Crystal record: Y2Ag2Te3Se (P-3m1)

Y2Ag2Te3Se was modelled from YAgSe2 (P-3m1) by replacing 75% of the Se by Te in an ordered pattern.

We optimised the atoms and lattice with plane-wave HSE06 in VASP, keeping the symmetry. For comparison we relaxed it with r2SCAN (VASP), the machine-learned potential MACE-MPA-0 and PBEsol (VASP).

Computing times, on virtual CPUs of a shared AMD EPYC server
Method | k-points | One run
HSE06 (VASP) | 2×2×2 | 9.3 min on 16 CPUs
PBEsol (VASP) | 4×4×4 | 4 min on 2 CPUs
r2SCAN (VASP) | 4×4×4 | 3.9 min on 6 CPUs
MACE-MPA-0 | n/a | under 1 s on 1 CPU
One run is the wall time to compute the 16-atom cell from scratch, at fixed geometry with those k-points, plus any analysis of its bands, orbitals and charges, which differs between methods. Semilocal runs correct the energies, forces and stresses of HSE06 (VASP) for a coarse k-mesh, and a single run's time leaves them out.

Spin-orbit coupling is left out of the properties listed below, though the crystal holds Te. The HSE06 k-mesh is coarse, which can put its gap about 0.1 eV off.

data_Y2Ag2Te3Se
_symmetry_space_group_name_H-M 'P-3m1'
_symmetry_Int_Tables_number 164
_cell_length_a 8.561
_cell_length_b 8.561
_cell_length_c 7.027
_cell_angle_alpha 90
_cell_angle_beta 90
_cell_angle_gamma 120
loop_
_atom_site_label
_atom_site_fract_x
_atom_site_fract_y
_atom_site_fract_z
Te1 0.1667 0.3334 0.239
Se1 0.6667 0.3333 0.289
Y1 0 0.5 0.5
Y2 0 0 0.5
Ag1 0 0.5 0
Ag2 0 0 0

At 0 K, MACE-MPA-0 finds it unstable, with imaginary vibration at the zone centre (down to 33i cm⁻¹). Its HSE06 energy of mixing from YAgSe2 and YAgTe2 in the P-3m1 structure is +10 meV/atom.

Property | HSE06 | r2SCAN | MACE-MPA-0 | PBEsol
Band gap (eV) | 1.27 | 0.90 | n/a | 0.29
Formation energy (eV/atom) | −1.189 | −1.163 | −0.993 | −0.965
Volume per atom (Å³) | 27.88 | 27.88 | 28.11 | 26.36
Bulk modulus (GPa) | n/a | n/a | 48 | n/a
Harmonic-mean electron mass (m_e) | n/a | 0.454 | n/a | n/a
Harmonic-mean hole mass (m_e) | n/a | 0.26 | n/a | n/a

In HSE06 the gap is direct in this ordered cell; the valence edge is mainly Te p; the conduction edge is mainly Y d.